Relaxed structures: SnSi6C7

The amount of B in SnSi6C7 was varied, by putting it in place of one C atom (site 4 of 7) in cells of 42 and 14 atoms. In each cell the atoms and the lattice relaxed.

B substituting for C (site 4 of 7) in SnSi6C7 (R3m), 4.76% B, relaxed in PBE (VASP):
42
Lattice="-4.7576 2.7467 -0.0001 -4.7576 -2.7467 0.0001 0 1.8306 18.3184" pbc="T T T"
Si -6.342 0.001 0.044
Si -3.174 0.001 0.044
Si -4.758 2.744 0.044
C -6.34 0.002 1.935
C -3.175 0.002 1.935
C -4.758 2.743 1.935
Si -4.758 -0.922 2.561
Si -6.349 1.834 2.561
Si -3.166 1.834 2.561
C -4.758 -0.931 4.451
C -6.357 1.839 4.451
C -3.159 1.839 4.451
Si -7.929 0.916 5.098
Si -4.758 0.915 5.071
Si -1.586 0.916 5.098
C -7.929 0.915 7.03
B -4.758 0.915 7.035
C -1.586 0.915 7.03
Si -4.758 -0.951 7.658
Si -6.374 1.848 7.658
Si -3.141 1.848 7.658
C -4.758 -0.937 9.536
C -6.362 1.842 9.536
C -3.153 1.842 9.536
Sn -6.332 0.006 10.506
Sn -3.183 0.006 10.506
Sn -4.758 2.733 10.506
C -6.34 0.002 12.716
C -3.175 0.002 12.716
C -4.758 2.742 12.716
Si -7.929 0.915 13.319
Si -4.758 0.915 13.325
Si -1.586 0.915 13.319
C -7.929 0.915 15.219
C -4.758 0.915 15.223
C -1.586 0.915 15.219
Si -6.344 -0.001 15.846
Si -3.172 -0.001 15.846
Si -4.758 2.746 15.844
C -6.344 -0.001 17.737
C -3.171 -0.001 17.737
C -4.758 2.746 17.733

B substituting for C (site 4 of 7) in SnSi6C7 (R3m), 14.3% B, relaxed in PBE (VASP):
14
Lattice="-1.5889 -2.7521 0 -1.5889 2.7521 0 1.5889 0.9174 -18.5999" pbc="T T T"
Si -1.589 0.917 -18.588
C -1.589 0.917 -16.7
Si 0 0 -16.071
C 0 0 -14.186
Si 0 1.835 -13.543
B 0 1.835 -11.523
Si 0 0 -10.663
C 0 0 -8.813
Sn -1.589 0.917 -7.844
C -1.589 0.917 -5.636
Si -1.589 -0.917 -5.029
C -1.589 -0.917 -3.132
Si -1.589 0.917 -2.505
C -1.589 0.917 -0.617
